Relaxed structures: In2AlGaO6

In In2AlGaO6, every In atom was replaced by Sc, Gd or Lu. Each began in the structure of In2AlGaO6, and the atoms and the lattice relaxed within its symmetry.

Sc2AlGaO6 (Cm), held on the lattice of In2AlGaO6, relaxed in PBEsol:
{"group": "Cm", "cell": {"a": 12.134, "b": 3.125, "c": 6.393, "beta": 106.26}, "sites": [["Al", "2a", 0.154, 0.5, 0.3195], ["Ga", "2a", 0.3983, 0.5, 0.1928], ["O", "2a", 0.0204, 0.5, 0.7633], ["O", "2a", 0.162, 0, 0.1453], ["O", "2a", 0.1688, 0, 0.5324], ["O", "2a", 0.3101, 0.5, 0.8889], ["O", "2a", 0.3276, 0.5, 0.4293], ["O", "2a", 0.4868, 0, 0.2393], ["Sc", "2a", 0.1248, 0, 0.8227], ["Sc", "2a", 0.3472, 0, 0.6665]]}
